Relaxed structures: InAl3AsSb3

In InAl3AsSb3, one Al atom in 12 (next to 1 As and 3 Sb) was replaced by Ga or Ge. All runs used one cell of 32 atoms, in which the atoms and the lattice relaxed.

Ga substituting for Al (next to 1 As and 3 Sb) in InAl3AsSb3 (Amm2), 1 in 12, relaxed in r2SCAN:
32
Lattice="8.7172 0 0 -4.3586 -8.6782 -0.0021 0 -0.003 -12.3008" pbc="T T T"
Al 0 -4.347 -12.293
Al 4.359 -4.347 -12.293
In 0.004 -8.68 -12.2
In 4.355 -8.68 -12.2
Sb 2.179 -4.348 -10.753
Sb 6.538 -4.338 -10.755
As 2.179 -8.671 -10.654
As 2.179 -0.005 -10.659
Al -2.179 -6.607 -9.29
Ga 2.179 -6.59 -9.268
Al 2.179 -2.08 -9.281
Al 6.538 -2.072 -9.281
Sb 0.001 -6.584 -7.75
Sb 4.358 -6.584 -7.75
Sb 0 -2.1 -7.748
Sb 4.359 -2.1 -7.748
In 0.001 -4.342 -6.052
In 4.357 -4.342 -6.052
Al 4.363 -0.004 -6.143
Al 8.713 -0.004 -6.143
Sb -2.179 -8.677 -4.609
Sb 6.538 -0.002 -4.6
As -2.179 -4.34 -4.508
As 2.179 -4.339 -4.506
Al -2.179 -6.415 -3.134
Al 2.179 -6.414 -3.132
Al 2.179 -2.263 -3.132
Al 6.538 -2.268 -3.128
Sb -0.001 -6.438 -1.599
Sb 4.359 -6.438 -1.599
Sb 0.001 -2.243 -1.594
Sb 4.357 -2.243 -1.594

Ga substituting for Al (next to 1 As and 3 Sb) in InAl3AsSb3 (Amm2), 1 in 12, relaxed in PBEsol:
32
Lattice="8.6926 0 0 -4.3463 -8.6506 -0.0023 0 -0.0033 -12.2483" pbc="T T T"
Al 0 -4.334 -12.237
Al 4.346 -4.334 -12.237
In 4.351 -0.003 -12.147
In 8.688 -0.003 -12.147
Sb 2.173 -4.336 -10.702
Sb 6.519 -4.324 -10.705
As 2.173 -8.639 -10.614
As 2.173 -0.005 -10.621
Al -2.173 -6.585 -9.25
Ga 2.173 -6.569 -9.228
Al 2.173 -2.075 -9.243
Al 6.519 -2.065 -9.242
Sb 0.002 -6.564 -7.717
Sb 4.344 -6.564 -7.717
Sb 0 -2.094 -7.714
Sb 4.346 -2.094 -7.714
Al 4.351 -0.005 -6.113
Al 8.688 -0.005 -6.113
In 0.001 -4.33 -6.029
In 4.345 -4.33 -6.029
Sb -2.173 -8.648 -4.587
Sb 6.519 -0.002 -4.575
As -2.173 -4.327 -4.497
As 2.173 -4.325 -4.495
Al -2.173 -6.395 -3.121
Al 2.173 -6.394 -3.119
Al 2.173 -2.254 -3.119
Al 6.519 -2.261 -3.114
Sb -0.001 -6.418 -1.592
Sb 4.347 -6.418 -1.592
Sb 0.002 -2.236 -1.586
Sb 4.345 -2.236 -1.586

Ge substituting for Al (next to 1 As and 3 Sb) in InAl3AsSb3 (Amm2), 1 in 12, relaxed in r2SCAN:
32
Lattice="8.747 0 0 -4.3735 -8.7058 -0.0042 0 -0.0059 -12.3153" pbc="T T T"
In 0.005 -0.01 -12.219
In 4.368 -0.01 -12.219
Sb -2.187 -4.358 -10.777
Sb 2.187 -4.322 -10.789
As 2.187 -0.007 -10.679
As 6.56 -0.042 -10.691
Al -2.187 -6.63 -9.337
Ge 2.187 -6.623 -9.253
Al 2.187 -2.072 -9.29
Al 6.56 -2.099 -9.293
Sb 0 -2.106 -7.763
Sb 4.374 -2.106 -7.763
Sb -0.072 -6.596 -7.732
Sb 4.445 -6.596 -7.732
Al 0.005 -0.013 -6.147
Al 4.369 -0.013 -6.147
In -0.005 -4.338 -6.043
In 4.379 -4.338 -6.043
Sb 2.187 -8.706 -4.619
Sb 2.187 -0.01 -4.599
As 2.187 -4.358 -4.516
As 6.56 -4.344 -4.498
Al -2.187 -6.434 -3.137
Al 2.187 -6.436 -3.143
Al 2.187 -2.283 -3.131
Al 6.56 -2.267 -3.126
Sb 0.003 -6.463 -1.607
Sb 4.371 -6.463 -1.607
Sb 0.003 -2.254 -1.598
Sb 4.371 -2.254 -1.598
Al -0.007 -4.362 -0.002
Al 4.38 -4.362 -0.002

Ge substituting for Al (next to 1 As and 3 Sb) in InAl3AsSb3 (Amm2), 1 in 12, relaxed in PBEsol:
32
Lattice="8.7204 0 0 -4.3602 -8.6779 -0.0031 0 -0.0044 -12.2609" pbc="T T T"
Al -0.006 -4.354 -12.258
Al 4.366 -4.354 -12.258
In 0.003 -0.006 -12.166
In 4.357 -0.006 -12.166
Sb 2.18 -4.315 -10.733
Sb 6.54 -4.34 -10.726
As 2.18 -0.009 -10.641
As 6.54 -0.031 -10.645
Al -2.18 -6.608 -9.3
Al 2.18 -2.067 -9.25
Al 6.54 -2.088 -9.253
Ge 2.18 -6.599 -9.206
Sb -0.071 -6.574 -7.698
Sb 4.431 -6.574 -7.698
Sb 0 -2.1 -7.729
Sb 4.361 -2.1 -7.729
Al 0.004 -0.013 -6.116
Al 4.356 -0.013 -6.116
In -0.005 -4.323 -6.02
In 4.365 -4.323 -6.02
Sb 2.18 -0.009 -4.576
Sb 6.54 -0.001 -4.589
As 2.18 -4.342 -4.503
As 6.54 -4.329 -4.486
Al -2.18 -6.413 -3.125
Al 2.18 -6.416 -3.13
Al 2.18 -2.274 -3.115
Al 6.54 -2.259 -3.109
Sb 0.002 -6.443 -1.6
Sb 4.358 -6.443 -1.6
Sb 0.003 -2.245 -1.586
Sb 4.358 -2.245 -1.586
